In4GaAsSb4 (R-3m)

The starting structure is that of InSb (Fm-3m), with 1/5 of the Sb replaced by As and 1/5 of the In replaced by Ga in one ordered arrangement.

Structure relaxed by r2SCAN in the program VASP. Relaxed separately: PBEsol (VASP) and the machine-learned potential PET-OMat-S.

Computing times, on virtual CPUs of a shared Intel Xeon server
Method | k-points | One run
r2SCAN (VASP) | 9×9×9 | 2.8 min on 12 CPUs
PBEsol (VASP) | 9×9×9 | 2 min on 8 CPUs
LAK (VASP) | 9×9×9 | 26 min on 6 CPUs
PET-OMat-S | n/a | under 1 s on 1 CPU
One run is the wall time to compute the 10-atom cell from scratch, at fixed geometry with those k-points, plus any analysis of its bands, orbitals and charges, which differs between methods.

A machine-learned potential finds that this structure, once disturbed, distorts and gains at least 34 meV per atom. The density of states is a broadened average over interpolated bands, and can be 20% or more from the value at the Fermi level itself. The k-mesh alone can make changes of about 3% in the density of states, so its trend here is hardly resolved.

data_In4GaAsSb4
_symmetry_space_group_name_H-M 'R-3m'
_symmetry_Int_Tables_number 166
_cell_length_a 4.169
_cell_length_b 4.169
_cell_length_c 52.303
_cell_angle_alpha 90
_cell_angle_beta 90
_cell_angle_gamma 120
loop_
_atom_site_label
_atom_site_fract_x
_atom_site_fract_y
_atom_site_fract_z
Ga1 0 0 0.5
As1 0 0 0
In1 0 0 0.3036
In2 0 0 0.1001
Sb1 0 0 0.3995
Sb2 0 0 0.1969

Property | r2SCAN | PBEsol | PET-OMat-S
Formation energy (eV/atom) | −0.041 | 0.000 | 0.029
Volume per atom (Å³) | 26.24 | 25.62 | 26.89
Bulk modulus (GPa) | n/a | n/a | 48
Density of states at E_F (states/eV per atom) | 0.58 | 0.58 | n/a

It has no band gap in r2SCAN.

At 0 K, PET-OMat-S finds a vibration that is very soft or unstable.